Relaxed structures: BaPt3

In BaPt3, one Ba atom in 9 (20-fold site) was replaced by Ca, La or Hf. All runs used one cell of 36 atoms, in which the atoms and the lattice relaxed.

BaPt3 (C2/m), relaxed in r2SCAN:
{"group": "C2/m", "cell": {"a": 9.719, "b": 5.612, "c": 9.515, "beta": 109.91}, "sites": [["Ba", "2a", 0, 0, 0], ["Ba", "4i", 0.1404, 0, 0.4212], ["Pt", "2d", 0, 0.5, 0.5], ["Pt", "4i", 0.0813, 0.5, 0.2429], ["Pt", "4i", 0.1682, 0.5, 0.0048], ["Pt", "8j", 0.1693, 0.2495, 0.7572]]}

BaPt3 (C2/m), relaxed in PBEsol:
{"group": "C2/m", "cell": {"a": 9.603, "b": 5.546, "c": 9.445, "beta": 109.82}, "sites": [["Ba", "2a", 0, 0, 0], ["Ba", "4i", 0.1406, 0, 0.4221], ["Pt", "2d", 0, 0.5, 0.5], ["Pt", "4i", 0.0817, 0.5, 0.244], ["Pt", "4i", 0.1679, 0.5, 0.0041], ["Pt", "8j", 0.169, 0.2494, 0.7561]]}

Ca substituting for Ba (20-fold site) in BaPt3 (C2/m), 1 in 9, relaxed in r2SCAN:
{"group": "C2/m", "cell": {"a": 9.642, "b": 16.701, "c": 9.561, "beta": 109.66}, "sites": [["Ba", "4g", 0, 0.3333, 0], ["Ba", "4i", 0.1418, 0, 0.4232], ["Ba", "8j", 0.1399, 0.333, 0.4208], ["Ca", "2a", 0, 0, 0], ["Pt", "2d", 0, 0.5, 0.5], ["Pt", "4h", 0, 0.1671, 0.5], ["Pt", "4i", 0.0804, 0.5, 0.2379], ["Pt", "4i", 0.182, 0.5, 0.0054], ["Pt", "8j", 0.0815, 0.1658, 0.2445], ["Pt", "8j", 0.1611, 0.1598, 0.0043], ["Pt", "8j", 0.1668, 0.0831, 0.7549], ["Pt", "8j", 0.17, 0.4173, 0.7559], ["Pt", "8j", 0.1715, 0.2508, 0.7627]]}

Ca substituting for Ba (20-fold site) in BaPt3 (C2/m), 1 in 9, relaxed in PBEsol:
{"group": "C2/m", "cell": {"a": 9.541, "b": 16.529, "c": 9.479, "beta": 109.62}, "sites": [["Ba", "4g", 0, 0.3333, 0], ["Ba", "4i", 0.142, 0, 0.4242], ["Ba", "8j", 0.1402, 0.3331, 0.4216], ["Ca", "2a", 0, 0, 0], ["Pt", "2d", 0, 0.5, 0.5], ["Pt", "4h", 0, 0.1673, 0.5], ["Pt", "4i", 0.0805, 0.5, 0.2389], ["Pt", "4i", 0.1801, 0.5, 0.0045], ["Pt", "8j", 0.0821, 0.1659, 0.2456], ["Pt", "8j", 0.1615, 0.1606, 0.0036], ["Pt", "8j", 0.1667, 0.083, 0.754], ["Pt", "8j", 0.1698, 0.4171, 0.7549], ["Pt", "8j", 0.171, 0.2507, 0.7616]]}

La substituting for Ba (20-fold site) in BaPt3 (C2/m), 1 in 9, relaxed in r2SCAN:
{"group": "C2/m", "cell": {"a": 9.653, "b": 16.722, "c": 9.576, "beta": 109.67}, "sites": [["Ba", "4g", 0, 0.3333, 0], ["Ba", "4i", 0.1433, 0, 0.4272], ["Ba", "8j", 0.1397, 0.3329, 0.4206], ["La", "2a", 0, 0, 0], ["Pt", "2d", 0, 0.5, 0.5], ["Pt", "4h", 0, 0.1668, 0.5], ["Pt", "4i", 0.0806, 0.5, 0.2393], ["Pt", "4i", 0.1788, 0.5, 0.0049], ["Pt", "8j", 0.0814, 0.1654, 0.2449], ["Pt", "8j", 0.1625, 0.1616, 0.0045], ["Pt", "8j", 0.1664, 0.083, 0.7556], ["Pt", "8j", 0.1705, 0.4174, 0.7557], ["Pt", "8j", 0.1708, 0.2506, 0.7603]]}

La substituting for Ba (20-fold site) in BaPt3 (C2/m), 1 in 9, relaxed in PBEsol:
{"group": "C2/m", "cell": {"a": 9.551, "b": 16.546, "c": 9.491, "beta": 109.63}, "sites": [["Ba", "4g", 0, 0.3334, 0], ["Ba", "4i", 0.1433, 0, 0.4276], ["Ba", "8j", 0.14, 0.333, 0.4214], ["La", "2a", 0, 0, 0], ["Pt", "2d", 0, 0.5, 0.5], ["Pt", "4h", 0, 0.167, 0.5], ["Pt", "4i", 0.0807, 0.5, 0.2403], ["Pt", "4i", 0.1773, 0.5, 0.004], ["Pt", "8j", 0.0821, 0.1655, 0.2457], ["Pt", "8j", 0.1629, 0.1622, 0.0037], ["Pt", "8j", 0.1663, 0.0828, 0.7547], ["Pt", "8j", 0.1703, 0.2505, 0.7594], ["Pt", "8j", 0.1704, 0.4172, 0.7548]]}

Hf substituting for Ba (20-fold site) in BaPt3 (C2/m), 1 in 9, relaxed in r2SCAN:
{"group": "C2/m", "cell": {"a": 9.567, "b": 16.554, "c": 9.677, "beta": 109.4}, "sites": [["Ba", "4g", 0, 0.3334, 0], ["Ba", "4i", 0.1466, 0, 0.4312], ["Ba", "8j", 0.1385, 0.3325, 0.4187], ["Hf", "2a", 0, 0, 0], ["Pt", "2d", 0, 0.5, 0.5], ["Pt", "4h", 0, 0.1662, 0.5], ["Pt", "4i", 0.0778, 0.5, 0.2291], ["Pt", "4i", 0.2032, 0.5, 0.0051], ["Pt", "8j", 0.0828, 0.1645, 0.248], ["Pt", "8j", 0.1509, 0.1501, 0.0043], ["Pt", "8j", 0.1632, 0.0827, 0.7524], ["Pt", "8j", 0.1704, 0.4181, 0.7526], ["Pt", "8j", 0.1733, 0.2508, 0.7681]]}

Hf substituting for Ba (20-fold site) in BaPt3 (C2/m), 1 in 9, relaxed in PBEsol:
{"group": "C2/m", "cell": {"a": 9.48, "b": 16.41, "c": 9.559, "beta": 109.42}, "sites": [["Ba", "4g", 0, 0.3334, 0], ["Ba", "4i", 0.1462, 0, 0.4314], ["Ba", "8j", 0.1389, 0.3326, 0.4196], ["Hf", "2a", 0, 0, 0], ["Pt", "2d", 0, 0.5, 0.5], ["Pt", "4h", 0, 0.167, 0.5], ["Pt", "4i", 0.0777, 0.5, 0.2294], ["Pt", "4i", 0.1987, 0.5, 0.0039], ["Pt", "8j", 0.0834, 0.1646, 0.2488], ["Pt", "8j", 0.1524, 0.152, 0.0031], ["Pt", "8j", 0.1633, 0.0825, 0.7516], ["Pt", "8j", 0.1705, 0.4178, 0.7519], ["Pt", "8j", 0.1732, 0.2507, 0.7686]]}
